Relaxed structures: WMoO6

In WMoO6, one W atom in 4 was replaced by Nb or Ta. All runs used one cell of 32 atoms, in which the atoms and the lattice relaxed.

Nb substituting for W in WMoO6 (P4mm), 1 in 4, relaxed in PBE (VASP):
{"group": "I4mm", "cell": {"a": 10.704, "c": 8.162}, "sites": [["Mo", "8c", 0.2494, 0.2494, 0.2899], ["Nb", "2a", 0, 0, 0.2067], ["O", "2a", 0, 0, 0.4998], ["O", "2a", 0, 0, 0.989], ["O", "4b", 0, 0.5, 0.4996], ["O", "8c", 0.1257, 0.1257, 0.7477], ["O", "8c", 0.129, 0.129, 0.2491], ["O", "8c", 0.2496, 0.2496, 0.9998], ["O", "16e", 0.124, 0.3745, 0.7517], ["W", "2a", 0, 0, 0.7151], ["W", "4b", 0, 0.5, 0.2153]]}

Ta substituting for W in WMoO6 (P4mm), 1 in 4, spin-polarized, relaxed in PBE (VASP):
{"group": "I4mm", "cell": {"a": 10.717, "c": 8.114}, "sites": [["Mo", "8c", 0.2496, 0.2496, 0.289], ["O", "2a", 0, 0, 0.4994], ["O", "2a", 0, 0, 0.9868], ["O", "4b", 0, 0.5, 0.4989], ["O", "8c", 0.1259, 0.1259, 0.7465], ["O", "8c", 0.129, 0.129, 0.2504], ["O", "8c", 0.2488, 0.2488, 0.0002], ["O", "16e", 0.1241, 0.3745, 0.7515], ["Ta", "2a", 0, 0, 0.2102], ["W", "2a", 0, 0, 0.7175], ["W", "4b", 0, 0.5, 0.2161]]}
